Relaxed structures: CuGaPCl

A uniaxial stress strained CuGaPCl along [0001]. Positive strain is tensile. Indices refer to the conventional cell of the ordered crystal (R3m). The atoms and the rest of the lattice relaxed, so that the only stress is the imposed one.

CuGaPCl (R3m), +1.5% uniaxial strain along [0001], relaxed in PBE (VASP):
{"group": "R3m", "cell": {"a": 3.865, "c": 19.672}, "sites": [["Cl", "3a", 0, 0, 0.1215], ["Cu", "3a", 0, 0, 0.5123], ["Ga", "3a", 0, 0, 0.9917], ["P", "3a", 0, 0, 0.6245]]}

CuGaPCl (R3m), +3% uniaxial strain along [0001], relaxed in PBE (VASP):
{"group": "R3m", "cell": {"a": 3.856, "c": 19.963}, "sites": [["Cl", "3a", 0, 0, 0.121], ["Cu", "3a", 0, 0, 0.5132], ["Ga", "3a", 0, 0, 0.9917], ["P", "3a", 0, 0, 0.624]]}

CuGaPCl (R3m), +4.5% uniaxial strain along [0001], relaxed in PBE (VASP):
{"group": "R3m", "cell": {"a": 3.847, "c": 20.253}, "sites": [["Cl", "3a", 0, 0, 0.1207], ["Cu", "3a", 0, 0, 0.5141], ["Ga", "3a", 0, 0, 0.9916], ["P", "3a", 0, 0, 0.6236]]}

CuGaPCl (R3m), +4.5% uniaxial strain along [0001], other dimensions held, relaxed in PBE (VASP):
{"group": "R3m", "cell": {"a": 3.875, "c": 20.253}, "sites": [["Cl", "3a", 0, 0, 0.8792], ["Cu", "3a", 0, 0, 0.4858], ["Ga", "3a", 0, 0, 0.0087], ["P", "3a", 0, 0, 0.3763]]}
